Crystal record: BaTaCoO6 (P312)

This crystal was modelled from BaTaRhO6 (P312) by replacing Rh by Co.

PBEsol: plane-wave DFT (VASP), gave the structure
MACE-MPA-0: machine-learned potential, relaxed for itself

Computing times, on virtual CPUs of a shared Intel Xeon server
Method | k-points | One run
PBEsol (VASP) | 7×7×5 | not given
HSE06 (VASP) | 4×4×3 | not given
MACE-MPA-0 | n/a | under 1 s on 1 CPU
PBEsol+DMFT (w2dynamics) | 8×8×6 | 12 min on 8 CPUs
One run is the wall time to compute the 9-atom cell from scratch, at fixed geometry with those k-points, plus any analysis of its bands, orbitals and charges, which differs between methods. DMFT's k-points and times are for primitive cells, which can have fewer atoms, and one run covers its bands and all the iterations of its loop.

PBEsol often misses the gap of magnetic compounds like this one. The spins were started parallel, and another order may lie lower.

Formation energy (eV/atom): PBEsol gives −2.139
Spin moment per atom (μB): PBEsol gives 0.22
Volume per atom (Å³): PBEsol gives 14.29, MACE-MPA-0 gives 14.87
Bulk modulus (GPa): PBEsol gives 99, MACE-MPA-0 gives 87
Shear modulus (GPa): PBEsol gives 35, MACE-MPA-0 gives 31
Debye temperature from elasticity (K): PBEsol gives 330, MACE-MPA-0 gives 312
Highest TO phonon at Γ (cm⁻¹): PBEsol gives 734, MACE-MPA-0 gives 661

It has no band gap in PBEsol. Dynamical mean-field theory (PBEsol+DMFT in w2dynamics; U = 8.1 eV and J = 0.88 eV on Co d; a static U of 8 eV on O p) describes the paramagnet at 600 K. Such results depend on U and J, and a gap is typically 0.6 eV off. The paramagnet is an insulator, whose states are 63% Co d just below the gap and 78% just above. It has a gap of about 0.4 eV and unscreened d moments of up to 1.9 μB.

At 0 K, PBEsol finds no imaginary vibration at the zone centre, though MACE-MPA-0 finds it unstable, with imaginary vibration in a supercell of 72 atoms (down to 40i cm⁻¹).

data_BaTaCoO6
_symmetry_space_group_name_H-M 'P312'
_symmetry_Int_Tables_number 149
_cell_length_a 5.117
_cell_length_b 5.117
_cell_length_c 5.671
_cell_angle_alpha 90
_cell_angle_beta 90
_cell_angle_gamma 120
loop_
_atom_site_label
_atom_site_fract_x
_atom_site_fract_y
_atom_site_fract_z
O1 0.0191 0.3986 0.3098
Co1 0.3333 0.6667 0.5
Ba1 0 0 0
Ta1 0.6667 0.3333 0.5

Ba has 6 O at 2.66 Å; Ta has 6 O at 1.98 Å; Co has 6 O at 1.85 Å.